Relaxed structures: Cu2CdSiTe4

In Cu2CdSiTe4, every Cu atom was replaced by Ag or Au. Each began in the structure of Cu2CdSiTe4, and the atoms and the lattice relaxed within its symmetry.

Cu2CdSiTe4 (I-42m), relaxed in BEEF-vdW (VASP):
{"group": "I-42m", "cell": {"a": 6.263, "c": 12.037}, "sites": [["Cd", "2a", 0, 0, 0], ["Cu", "4d", 0, 0.5, 0.25], ["Si", "2b", 0, 0, 0.5], ["Te", "8i", 0.2279, 0.2279, 0.634]]}

Cu2CdSiTe4 (I-42m), relaxed in vdW-DF-C09 (SIESTA):
{"group": "I-42m", "cell": {"a": 6.138, "c": 11.746}, "sites": [["Cd", "2a", 0, 0, 0], ["Cu", "4d", 0, 0.5, 0.25], ["Si", "2b", 0, 0, 0.5], ["Te", "8i", 0.2326, 0.2326, 0.636]]}

Ag2CdSiTe4 (I-42m), relaxed in vdW-DF-C09 (SIESTA):
{"group": "I-42m", "cell": {"a": 6.267, "c": 12.525}, "sites": [["Ag", "4d", 0, 0.5, 0.25], ["Cd", "2a", 0, 0, 0], ["Si", "2b", 0, 0, 0.5], ["Te", "8i", 0.2304, 0.2304, 0.6232]]}

Au2CdSiTe4 (I-42m), relaxed in BEEF-vdW (VASP):
{"group": "I-42m", "cell": {"a": 6.44, "c": 12.617}, "sites": [["Au", "4d", 0, 0.5, 0.25], ["Cd", "2a", 0, 0, 0], ["Si", "2b", 0, 0, 0.5], ["Te", "8i", 0.2267, 0.2267, 0.6239]]}

Au2CdSiTe4 (I-42m), relaxed in vdW-DF-C09 (SIESTA):
{"group": "I-42m", "cell": {"a": 6.33, "c": 12.238}, "sites": [["Au", "4d", 0, 0.5, 0.25], ["Cd", "2a", 0, 0, 0], ["Si", "2b", 0, 0, 0.5], ["Te", "8i", 0.2317, 0.2317, 0.6251]]}
